Relaxed structures: HfZr2CN2

In HfZr2CN2, every Hf atom was replaced by V or Nb. Each began in the structure of HfZr2CN2, and the atoms and the lattice relaxed within its symmetry.

HfZr2CN2 (P3m1), relaxed in optB88-vdW (CP2K):
{"group": "P3m1", "cell": {"a": 3.27, "c": 8.008}, "sites": [["C", "1b", "1/3", "2/3", 0.3273], ["Hf", "1c", "2/3", "1/3", 0.1686], ["N", "1a", 0, 0, 0.0019], ["N", "1c", "2/3", "1/3", 0.671], ["Zr", "1a", 0, 0, 0.4986], ["Zr", "1b", "1/3", "2/3", 0.8326]]}

NbZr2CN2 (P3m1), relaxed in r2SCAN (VASP):
{"group": "P3m1", "cell": {"a": 3.242, "c": 7.88}, "sites": [["C", "1b", "1/3", "2/3", 0.3268], ["N", "1a", 0, 0, 0.9974], ["N", "1c", "2/3", "1/3", 0.6734], ["Nb", "1c", "2/3", "1/3", 0.1705], ["Zr", "1a", 0, 0, 0.492], ["Zr", "1b", "1/3", "2/3", 0.84]]}

NbZr2CN2 (P3m1), relaxed in optB88-vdW (CP2K):
{"group": "P3m1", "cell": {"a": 3.249, "c": 7.91}, "sites": [["C", "1b", "1/3", "2/3", 0.3249], ["N", "1a", 0, 0, 0.0012], ["N", "1c", "2/3", "1/3", 0.6723], ["Nb", "1c", "2/3", "1/3", 0.1689], ["Zr", "1a", 0, 0, 0.493], ["Zr", "1b", "1/3", "2/3", 0.8397]]}

VZr2CN2 (P3m1), held on the lattice of HfZr2CN2, relaxed in PBE (VASP):
{"group": "P3m1", "cell": {"a": 3.265, "c": 7.992}, "sites": [["C", "1b", "1/3", "2/3", 0.3122], ["N", "1a", 0, 0, 0.0017], ["N", "1c", "2/3", "1/3", 0.6754], ["V", "1c", "2/3", "1/3", 0.1785], ["Zr", "1a", 0, 0, 0.4831], ["Zr", "1b", "1/3", "2/3", 0.8492]]}
